Relaxed structures: TaN

The amount of Cr in TaN was varied, by putting it in place of one Ta atom (6-fold site) in cells of 36, 18 and 12 atoms. In each cell the atoms and the lattice relaxed.

TaN (P-62m), relaxed in WC (GPAW):
{"group": "P-62m", "cell": {"a": 5.189, "c": 2.902}, "sites": [["N", "3f", 0, 0.3931, 0], ["Ta", "1a", 0, 0, 0], ["Ta", "2d", "1/3", "2/3", 0.5]]}

TaN (P-62m), relaxed in TPSS (VASP):
{"group": "P-62m", "cell": {"a": 5.22, "c": 2.924}, "sites": [["N", "3f", 0, 0.3936, 0], ["Ta", "1a", 0, 0, 0], ["Ta", "2d", "1/3", "2/3", 0.5]]}

Cr substituting for Ta (6-fold site) in TaN (P-62m), 5.56% Cr, spin-polarized, relaxed in r2SCAN (our DFT code) (doubtful: the cells may differ in a second way, such as a distortion that only some of them made, so their differences needn't come from the stated change):
{"group": "R3", "cell": {"a": 8.996, "c": 17.432}, "sites": [["Cr", "3a", 0, 0, 0.574], ["N", "9b", 0.0714, 0.2057, 0.6682], ["N", "9b", 0.0716, 0.2025, 0.833], ["N", "9b", 0.0718, 0.202, 0.5003], ["N", "9b", 0.0724, 0.2033, 0.3334], ["N", "9b", 0.0726, 0.2033, 0.1675], ["N", "9b", 0.073, 0.2025, 0.0001], ["Ta", "3a", 0, 0, 0.0838], ["Ta", "3a", 0, 0, 0.2505], ["Ta", "3a", 0, 0, 0.4172], ["Ta", "3a", 0, 0, 0.7471], ["Ta", "3a", 0, 0, 0.916], ["Ta", "9b", 0.0001, 0.666, 0.1668], ["Ta", "9b", 0.0005, 0.3328, 0.0836], ["Ta", "9b", 0.0012, 0.6692, 0.6671], ["Ta", "9b", 0.0013, 0.3366, 0.2503]]}

Cr substituting for Ta (6-fold site) in TaN (P-62m), 5.56% Cr, spin-polarized, relaxed in PBEsol (our DFT code) (doubtful: this method may have relaxed the cell to another structure than the given one):
{"group": "R3", "cell": {"a": 8.95, "c": 17.301}, "sites": [["Cr", "3a", 0, 0, 0.583], ["N", "9b", 0.0705, 0.2007, 0.6655], ["N", "9b", 0.0709, 0.2007, 0.5012], ["N", "9b", 0.071, 0.2021, 0.8329], ["N", "9b", 0.0713, 0.2023, 0.9999], ["N", "9b", 0.0714, 0.2028, 0.167], ["N", "9b", 0.0716, 0.2027, 0.3335], ["Ta", "3a", 0, 0, 0.0835], ["Ta", "3a", 0, 0, 0.2506], ["Ta", "3a", 0, 0, 0.4186], ["Ta", "3a", 0, 0, 0.7479], ["Ta", "3a", 0, 0, 0.9162], ["Ta", "9b", 0, 0.3336, 0.0833], ["Ta", "9b", 0.0006, 0.6679, 0.5], ["Ta", "9b", 0.0007, 0.6682, 0.6667], ["Ta", "9b", 0.0016, 0.3365, 0.25]]}

Cr substituting for Ta (6-fold site) in TaN (P-62m), 11.1% Cr, spin-polarized, relaxed in r2SCAN (our DFT code) (doubtful: the cells may differ in a second way, such as a distortion that only some of them made, so their differences needn't come from the stated change):
{"group": "R3", "cell": {"a": 8.981, "c": 8.681}, "sites": [["Cr", "3a", 0, 0, 0.1542], ["N", "9b", 0.2001, 0.4612, 0.0028], ["N", "9b", 0.2011, 0.0729, 0.0019], ["N", "9b", 0.2021, 0.4638, 0.3328], ["Ta", "3a", 0, 0, 0.4962], ["Ta", "3a", 0, 0, 0.834], ["Ta", "9b", 0.0015, 0.6674, 0.0001], ["Ta", "9b", 0.0037, 0.3344, 0.8343]]}

Cr substituting for Ta (6-fold site) in TaN (P-62m), 11.1% Cr, spin-polarized, relaxed in PBEsol (our DFT code) (doubtful: this method may have relaxed the cell to another structure than the given one):
{"group": "R3", "cell": {"a": 8.928, "c": 8.605}, "sites": [["Cr", "3a", 0, 0, 0.1633], ["N", "9b", 0.1996, 0.0711, 0.0033], ["N", "9b", 0.2019, 0.4644, 0.3327], ["N", "9b", 0.2019, 0.071, 0.3322], ["Ta", "3a", 0, 0, 0.4966], ["Ta", "3a", 0, 0, 0.8358], ["Ta", "9b", 0.0011, 0.6675, 0.9996], ["Ta", "9b", 0.0031, 0.3345, 0.8337]]}

Cr substituting for Ta (6-fold site) in TaN (P-62m), 16.7% Cr, spin-polarized, relaxed in r2SCAN (our DFT code) (doubtful: the cells may differ in a second way, such as a distortion that only some of them made, so their differences needn't come from the stated change):
{"group": "P-6", "cell": {"a": 5.171, "c": 5.754}, "sites": [["Cr", "1a", 0, 0, 0], ["N", "6l", 0.0586, 0.3324, 0.2466], ["Ta", "1b", 0, 0, 0.5], ["Ta", "1c", "1/3", "2/3", 0], ["Ta", "1d", "1/3", "2/3", 0.5], ["Ta", "2i", "2/3", "1/3", 0.2514]]}

Cr substituting for Ta (6-fold site) in TaN (P-62m), 16.7% Cr, spin-polarized, relaxed in PBEsol (our DFT code):
{"group": "P-6", "cell": {"a": 5.136, "c": 5.703}, "sites": [["Cr", "1a", 0, 0, 0], ["N", "6l", 0.0591, 0.33, 0.2449], ["Ta", "1b", 0, 0, 0.5], ["Ta", "1c", "1/3", "2/3", 0], ["Ta", "1d", "1/3", "2/3", 0.5], ["Ta", "2i", "2/3", "1/3", 0.2506]]}

Cr substituting for Ta (6-fold site) in TaN (P-62m), 16.7% Cr, spin-polarized, relaxed in WC (GPAW):
{"group": "P-6", "cell": {"a": 5.147, "c": 5.717}, "sites": [["Cr", "1a", 0, 0, 0], ["N", "6l", 0.0589, 0.3303, 0.2452], ["Ta", "1b", 0, 0, 0.5], ["Ta", "1c", "1/3", "2/3", 0], ["Ta", "1d", "1/3", "2/3", 0.5], ["Ta", "2i", "2/3", "1/3", 0.2506]]}

Cr substituting for Ta (6-fold site) in TaN (P-62m), 16.7% Cr, spin-polarized, relaxed in TPSS (VASP):
{"group": "P-6", "cell": {"a": 5.18, "c": 5.769}, "sites": [["Cr", "1a", 0, 0, 0], ["N", "6l", 0.0594, 0.3308, 0.2453], ["Ta", "1b", 0, 0, 0.5], ["Ta", "1c", "1/3", "2/3", 0], ["Ta", "1d", "1/3", "2/3", 0.5], ["Ta", "2i", "2/3", "1/3", 0.2514]]}
